Crystal record: RbK2NiF6 (I4/m)

The starting structure is that of Rb2KInF6 (I4/m), with In replaced by Ni, Rb replaced by K, and K replaced by Rb.

Method
VASP relaxed the atoms and the lattice in PBE+U, with PBE PAW potentials (F, K_sv, Ni_pv, Rb_sv), a 520 eV cutoff, Gaussian smearing of 0.05 eV, U = 6.2 eV on Ni d and 5×5×5 k-points along the computed cell's own vectors. r2SCAN was run once at that geometry, with no U, from the same starting spins. The spins are collinear and spin–orbit coupling is left out, so no moment has an orbital part. An atom's moment is the part within a sphere round it, so the atoms' moments needn't add up to the cell's. In a test, such moments on V to Ni lay typically 0.2 to 0.4 μB from measured ordered moments. In a test, a search of spin orders like the one below ended with antiparallel spins for three in four known antiferromagnets, and with parallel ones for seven in eight ferromagnets.

Computing times, on virtual CPUs of a shared Intel Xeon server
Method | k-points | Work | Runs | Total CPU time
PBE+U (VASP) | 5×5×5 | 1 cell of 10 atoms, relaxed | 16 | 11 h
r2SCAN (VASP) | 5×5×5 | 1 cell of 10 atoms, fixed geometry | 1 | 32 min
A total includes any relaxation, mostly from another method's geometry, and further runs for band edges, spin states, other properties or references, whose cells and meshes can differ.

A machine-learned potential finds that the relaxed structure, once disturbed, distorts and gains about 25 meV per atom or more. The PBE+U formation energy is against the pure elements, each relaxed by the same method but with no U on Ni. It includes the fitted corrections of Wang et al. (2021) that the Materials Project uses: −0.462 eV for each F and −2.541 eV for each Ni. In a test on known compounds, such values lay typically 0.05 eV per atom from measured enthalpies, and over 0.18 in one case of ten. It doesn't show whether the crystal is stable against other compounds.

Structure
The crystal is tetragonal (I4/m). Its 10-atom cell in fractional coordinates:
a, b, c = 6.37, 6.37, 6.37 Å; α, β, γ = 121.98°, 121.98°, 86.61°
F 0.2856 0.1139 0.3996
F 0.7144 0.8861 0.6004
F 0.1139 0.7144 0.8283
F 0.8861 0.2856 0.1717
F 0.2133 0.2133 0
F 0.7867 0.7867 0
K 0.75 0.25 0.5
K 0.25 0.75 0.5
Ni 0 0 0
Rb 0.5 0.5 0

Spin moments in μB, in the same order of atoms:
PBE+U: 0.12 0.12 0.12 0.12 0.07 0.07 0.00 0.00 2.31 0.01
r2SCAN: −0.02 −0.02 −0.02 −0.02 0.08 0.08 0.00 0.00 0.91 0.00

Results
Net spin moment of the 10-atom cell: PBE+U gives 3.00 μB, r2SCAN gives 1.00 μB
Formation energy: PBE+U gives −2.630 eV/atom
Volume: PBE+U gives 17.70 Å³ per atom

In PBE+U the state given has parallel spins, and a gap at the computed k-points. Its spins started with sizes of 1 μB on Ni. The crystal was first relaxed from a start with parallel spins, and two other patterns of signs were then tried at that geometry. The first state is the one given. The nearest other had antiparallel spins that cancel, and lay within 1 meV per atom of Ni of it, above or below. So small a difference leaves the true order open. The relaxation kept the symmetry of the atoms and their starting spins. Any distortions of under 0.02 Å were then averaged out. r2SCAN reached another spin state than PBE+U did.